LiPbP (P4/nmm)

This crystal was built from LiPbSb (P4/nmm) by replacing Sb by P.

PBEsol: plane-wave DFT (VASP), gave the structure
HSE06: hybrid DFT (VASP), at the PBEsol geometry
PET-OMAD-S+D3(BJ): machine-learned potential, relaxed for itself

Computing times, on virtual CPUs of a shared Intel Xeon server
Method | k-points | One run
PBEsol (VASP) | 5×5×4 | 24 s on 1 CPU
r2SCAN (VASP) | 5×5×4 | 60 s on 1 CPU
mBEEF (VASP) | 5×5×4 | 70 s on 1 CPU
HSE06 (VASP) | 3×3×2 | 2 min on 1 CPU
HSE12 (VASP) | 3×3×2 | 2.1 min on 1 CPU
PET-OMAD-S+D3(BJ) | n/a | under 1 s on 1 CPU
One run is the wall time to compute the 6-atom cell from scratch, at fixed geometry with those k-points, plus any analysis of its bands, orbitals and charges, which differs between methods.

Spin-orbit coupling is left out of the properties listed below, though the crystal holds Pb. The formation energy's elemental references include orthorhombic P. For the thermal conductivity, force constants were fitted to randomly displaced supercells, with k-meshes of their own, for the phonons' Boltzmann equation with three-phonon, four-phonon and isotope scattering. The crystal is perfect, ordered and at its 0 K volume, and conduction and scattering by electrons are left out. With PBEsol, half of about 90 measured crystals came within a fifth and nine in ten within a factor of 1.7, not counting the softest and most anharmonic, for which no value is given. Heat that tunnels between modes is added, by Wigner's formula. Where vibrations are sensitive to thermal motion, as here, PBEsol has typically come out a sixth too low. A learned potential lacks long-range dipole forces, and is typically 10 to 25% from DFT.

Tetragonal, P4/nmm (No. 129, origin choice 1), with a = 4.315 Å, c = 6.424 Å
Li 2a (0, 0, 0)
P 2c (0, 1/2, 0.233)
Pb 2c (1/2, 0, 0.334)

Band gap (eV): PBEsol gives 0.18, HSE06 gives 0.54
Formation energy (eV/atom): PBEsol gives −0.288, PET-OMAD-S+D3(BJ) gives −0.320
Volume per atom (Å³): PBEsol gives 19.94, PET-OMAD-S+D3(BJ) gives 18.87
Mean lattice thermal conductivity at 300 K (W/(m K)): PBEsol gives 1.52, PET-OMAD-S+D3(BJ) gives 1.98

At 0 K, PBEsol finds no imaginary vibration at the zone centre.